Relaxed structures: Sc2FeS4

One point defect at a time was put into Sc2FeS4: Sc vacancy; Cu interstitial; Li interstitial. The perfect cell has 28 atoms. Its lattice was held, and the atoms relaxed.

A neutral Sc vacancy in Sc2FeS4 (I41/amd), 28-atom cell, spin-polarized, relaxed in PBEsol:
{"group": "P2/m", "cell": {"a": 7.306, "b": 7.306, "c": 10.331, "beta": 90.0}, "sites": [["Fe", "2m", 0.2513, 0, 0.6239], ["Fe", "2n", 0.2641, 0.5, 0.8814], ["S", "2m", 0.0044, 0, 0.7464], ["S", "2m", 0.4881, 0, 0.2487], ["S", "2n", 0.0054, 0.5, 0.748], ["S", "2n", 0.4863, 0.5, 0.2532], ["S", "4o", 0.2501, 0.2551, 0.4949], ["S", "4o", 0.2525, 0.2483, 0.9989], ["Sc", "1d", 0.5, 0, 0], ["Sc", "1f", 0, 0.5, 0.5], ["Sc", "1h", 0.5, 0.5, 0.5], ["Sc", "4o", 0.2365, 0.2468, 0.2413]]}

A neutral Cu interstitial in Sc2FeS4 (I41/amd), 28-atom cell, spin-polarized, relaxed in PBEsol (doubtful: a reported test of magnetic order or of stability may not show what is said of it):
29
Lattice="5.1659 0 5.1659 5.1659 0 -5.1659 0 10.331 0" pbc="T T T"
S 6.408 9.027 -3.854
S 3.894 1.23 -3.816
Sc 6.459 1.235 -3.774
Sc 3.862 9.01 -3.832
S 6.442 3.756 -3.702
Fe 7.783 7.693 -2.527
Sc 3.837 6.451 -1.343
S 3.846 8.973 -1.264
S 1.258 1.259 -1.18
S 6.481 1.291 -1.22
Sc 9.036 1.333 -1.191
Sc 6.487 3.839 -1.224
S 3.846 3.858 -1.212
S 9.01 3.89 -1.224
S 6.416 6.403 -1.25
S 9.064 9.043 -1.218
Sc 1.297 9.054 -1.223
Fe 9.022 6.332 -1.088
Cu 1.843 4.598 -0.468
Fe 5.139 10.309 0.067
S 6.394 3.9 1.328
S 3.88 6.395 1.277
Sc 6.446 6.464 1.292
S 8.97 6.469 1.314
S 3.85 1.277 1.417
Sc 3.84 3.82 1.421
S 6.461 9.008 1.374
Fe 7.703 2.548 2.607
S 6.337 6.502 3.849

A neutral Li interstitial in Sc2FeS4 (I41/amd), 28-atom cell, spin-polarized, relaxed in PBEsol (doubtful: a reported test of magnetic order or of stability may not show what is said of it):
29
Lattice="5.1659 0 5.1659 5.1659 0 -5.1659 0 10.331 0" pbc="T T T"
Sc 6.369 1.333 -3.893
Fe 6.235 6.405 -3.931
S 6.372 9.048 -3.929
S 6.382 3.915 -3.818
Fe 7.658 7.703 -2.611
S 6.378 1.289 -1.347
Sc 8.937 1.279 -1.334
Sc 6.384 3.833 -1.275
S 8.856 3.791 -1.329
S 6.37 6.404 -1.261
Sc 3.822 6.481 -1.304
S 3.785 9.031 -1.339
S 9.016 9.061 -1.289
S 3.785 3.906 -1.24
S 1.268 6.525 -1.249
Fe 5.085 10.318 -0.001
S 9.006 1.218 1.215
S 3.749 1.307 1.279
Sc 3.771 3.865 1.342
S 6.349 3.888 1.33
S 3.847 6.423 1.261
Sc 6.455 6.448 1.339
S 8.988 6.473 1.334
S 6.415 8.986 1.291
Sc 8.98 8.999 1.254
Fe 7.764 2.541 2.527
Sc 6.388 9.068 3.841
S 6.358 1.324 3.873
Li 6.035 4.105 4.095
